Relaxed structures: Sn3Si4

One point defect at a time was put into Sn3Si4: Si vacancy (site 8 of 8); O interstitial. The perfect cell has 42 atoms. Its lattice was held, and the atoms relaxed.

Sn3Si4 (Cm), relaxed in r2SCAN:
{"group": "Cm", "cell": {"a": 7.212, "b": 4.164, "c": 24.384, "beta": 95.66}, "sites": [["Si", "2a", 0.0383, 0.5, 0.6148], ["Si", "2a", 0.1076, 0, 0.3229], ["Si", "2a", 0.1444, 0.5, 0.933], ["Si", "2a", 0.1764, 0.5, 0.0299], ["Si", "2a", 0.2534, 0, 0.7602], ["Si", "2a", 0.2833, 0.5, 0.35], ["Si", "2a", 0.3522, 0, 0.0575], ["Si", "2a", 0.4292, 0.5, 0.7878], ["Sn", "2a", 0.0029, 0.5, 0.5087], ["Sn", "2a", 0.0723, 0, 0.2161], ["Sn", "2a", 0.2175, 0, 0.6525], ["Sn", "2a", 0.3189, 0.5, 0.4568], ["Sn", "2a", 0.3883, 0, 0.1642], ["Sn", "2a", 0.4652, 0.5, 0.8954]]}

Sn3Si4 (Cm), relaxed in PBEsol:
{"group": "Cm", "cell": {"a": 7.164, "b": 4.136, "c": 24.38, "beta": 95.62}, "sites": [["Si", "2a", 0.0385, 0.5, 0.6155], ["Si", "2a", 0.1078, 0, 0.3233], ["Si", "2a", 0.1443, 0.5, 0.933], ["Si", "2a", 0.1766, 0.5, 0.0297], ["Si", "2a", 0.2536, 0, 0.761], ["Si", "2a", 0.2832, 0.5, 0.3493], ["Si", "2a", 0.3522, 0, 0.0564], ["Si", "2a", 0.4292, 0.5, 0.7878], ["Sn", "2a", 0.0032, 0.5, 0.5096], ["Sn", "2a", 0.0722, 0, 0.2168], ["Sn", "2a", 0.2178, 0, 0.6536], ["Sn", "2a", 0.3187, 0.5, 0.4559], ["Sn", "2a", 0.3877, 0, 0.163], ["Sn", "2a", 0.465, 0.5, 0.8951]]}

A neutral Si vacancy (site 8 of 8) in Sn3Si4 (Cm), 42-atom cell, relaxed in r2SCAN:
41
Lattice="-6.2455 -3.6059 0 0 -7.2117 0 2.0818 1.202 24.2656" pbc="T T T"
Si -2.183 -6.068 0.871
Si -4.062 -2.462 0.873
Si 0 -2.286 0.873
Si -4.163 -4.808 1.527
Si -2.082 -1.201 1.527
Sn 0 -4.808 1.909
Sn -2.083 -8.413 4.152
Sn -4.164 -4.809 4.152
Sn -4.653 -7.494 5.121
Sn 0 -6.652 5.121
Sn -1.597 -3.886 5.121
Si -4.189 -7.226 7.757
Si -0.001 -7.183 7.757
Si -2.057 -3.621 7.757
Si -2.085 -6.012 8.457
Si -4.161 -2.405 8.454
Si 0 -2.401 8.454
Sn -2.1 -6.02 11.068
Sn -4.147 -2.414 11.066
Sn 0 -2.384 11.066
Sn -4.165 -4.807 12.396
Sn 0 -4.808 12.351
Sn -2.082 -1.203 12.396
Si -0.001 -4.809 14.949
Si -4.164 -4.807 14.98
Si -2.081 -1.203 14.98
Sn -4.169 -7.215 15.895
Sn 0 -7.206 15.903
Sn -2.076 -3.609 15.903
Si -4.165 -7.212 18.522
Si 0.001 -7.209 18.534
Si -2.079 -3.606 18.534
Si -4.162 -9.61 19.227
Si -2.086 -6.012 19.227
Si 0.006 -2.405 19.227
Sn -2.083 -6.01 21.857
Sn -4.163 -2.403 21.857
Sn 0.001 -2.403 21.857
Si -4.163 -4.805 22.781
Si -0.002 -4.809 22.779
Si -2.079 -1.203 22.781

A neutral Si vacancy (site 8 of 8) in Sn3Si4 (Cm), 42-atom cell, relaxed in PBEsol:
41
Lattice="-6.2046 -3.5822 0 0 -7.1644 0 2.0682 1.1941 24.263" pbc="T T T"
Si -2.158 -6.022 0.887
Si -4.048 -2.44 0.891
Si -0.001 -2.285 0.891
Si -2.069 -8.358 1.524
Si -4.136 -4.777 1.524
Sn -0.002 -4.777 1.975
Sn -2.069 -8.355 4.14
Sn -4.134 -4.779 4.14
Sn -4.637 -7.453 5.099
Sn 0.004 -6.591 5.097
Sn -1.57 -3.866 5.097
Si -4.158 -7.177 7.728
Si 0 -7.14 7.729
Si -2.047 -3.595 7.729
Si -2.071 -5.972 8.419
Si -4.135 -2.389 8.42
Si 0 -2.386 8.42
Sn -2.088 -5.982 11.032
Sn -4.115 -2.399 11.032
Sn 0.001 -2.364 11.032
Sn -4.135 -4.774 12.405
Sn 0 -4.776 12.352
Sn -2.066 -1.194 12.405
Si -0.001 -4.777 14.948
Si -4.136 -4.774 14.986
Si -2.066 -1.194 14.986
Sn -4.143 -7.168 15.915
Sn 0.001 -7.156 15.923
Sn -2.06 -3.586 15.923
Si -4.139 -7.166 18.539
Si 0 -7.162 18.55
Si -2.066 -3.584 18.55
Si -4.135 -9.549 19.235
Si -2.073 -5.973 19.235
Si 0.004 -2.389 19.235
Sn -2.068 -5.97 21.86
Sn -4.136 -2.392 21.86
Sn -0.003 -2.386 21.86
Si -2.07 -8.358 22.799
Si -4.137 -4.778 22.799
Si 0 -4.776 22.795

A neutral O interstitial in Sn3Si4 (Cm), 42-atom cell, relaxed in r2SCAN:
43
Lattice="-6.2455 -3.6059 0 0 -7.2117 0 2.0818 1.202 24.2656" pbc="T T T"
Si -2.082 -5.659 0.613
Si -4.214 -9.638 0.732
Si 0.051 -2.426 0.731
O -2.082 -7.172 1.234
Si -4.212 -4.735 1.373
Si 0.048 -4.734 1.372
Si -2.082 -1.565 1.553
Sn -4.144 -4.971 3.962
Sn -0.02 -4.97 3.961
Sn -2.082 -1.483 4.122
Sn -4.18 -7.38 5.228
Sn 0.016 -0.167 5.227
Sn -2.082 -3.866 5.349
Si -4.167 -7.304 7.829
Si 0.003 -0.092 7.828
Si -2.082 -3.731 7.906
Si -2.082 -6.12 8.527
Si -4.167 -2.493 8.503
Si 0.003 -2.492 8.501
Sn -2.083 -6.083 11.11
Sn -4.166 -2.452 11.091
Sn 0.003 -2.448 11.089
Sn -4.161 -4.853 12.347
Sn -0.003 -4.849 12.34
Sn -2.082 -1.266 12.363
Si -4.164 -4.81 14.919
Si -0.001 -4.804 14.911
Si -2.082 -1.209 14.93
Sn -4.165 -7.211 15.83
Sn 0.001 -7.202 15.821
Sn -2.083 -3.61 15.836
Si -4.163 -7.178 18.442
Si 0.001 -7.167 18.428
Si -2.083 -3.574 18.445
Si -4.163 -9.581 19.115
Si -2.082 -5.976 19.116
Si 0 -2.35 19.079
Sn -4.158 -9.538 21.73
Sn -2.087 -5.933 21.731
Sn 0 -2.287 21.672
Si -2.076 -8.342 22.645
Si -4.169 -4.735 22.645
Si 0 -4.678 22.557

A neutral O interstitial in Sn3Si4 (Cm), 42-atom cell, relaxed in PBEsol:
43
Lattice="-6.2046 -3.5822 0 0 -7.1644 0 2.0682 1.1941 24.263" pbc="T T T"
Si -2.069 -5.592 0.615
Si -4.191 -9.538 0.717
Si 0.053 -2.373 0.716
O -2.069 -7.079 1.323
Si -4.185 -4.671 1.343
Si 0.047 -4.67 1.343
Si -2.069 -1.547 1.541
Sn -4.119 -4.959 3.924
Sn -0.018 -4.958 3.923
Sn -2.068 -1.546 4.109
Sn -4.145 -7.358 5.233
Sn 0.008 -0.192 5.232
Sn -2.069 -3.913 5.389
Si -4.138 -7.259 7.829
Si 0.003 -0.094 7.828
Si -2.068 -3.713 7.938
Si -2.068 -6.091 8.51
Si -4.143 -2.478 8.478
Si 0.008 -2.476 8.474
Sn -2.067 -6.055 11.089
Sn -4.142 -2.431 11.062
Sn 0.01 -2.425 11.057
Sn -4.127 -4.818 12.362
Sn -0.006 -4.812 12.353
Sn -2.066 -1.27 12.384
Si -4.135 -4.774 14.928
Si 0 -4.768 14.918
Si -2.067 -1.2 14.945
Sn 0.002 -7.151 15.841
Sn -4.138 -7.16 15.85
Sn -2.067 -3.585 15.86
Si 0 -7.117 18.44
Si -4.136 -7.126 18.453
Si -2.07 -3.547 18.459
Si -4.137 -9.513 19.108
Si -2.068 -5.933 19.11
Si 0 -2.332 19.079
Sn -4.131 -9.472 21.713
Sn -2.076 -5.891 21.714
Sn -0.001 -2.274 21.668
Si -2.065 -8.282 22.635
Si -4.141 -4.698 22.634
Si -0.001 -4.656 22.562
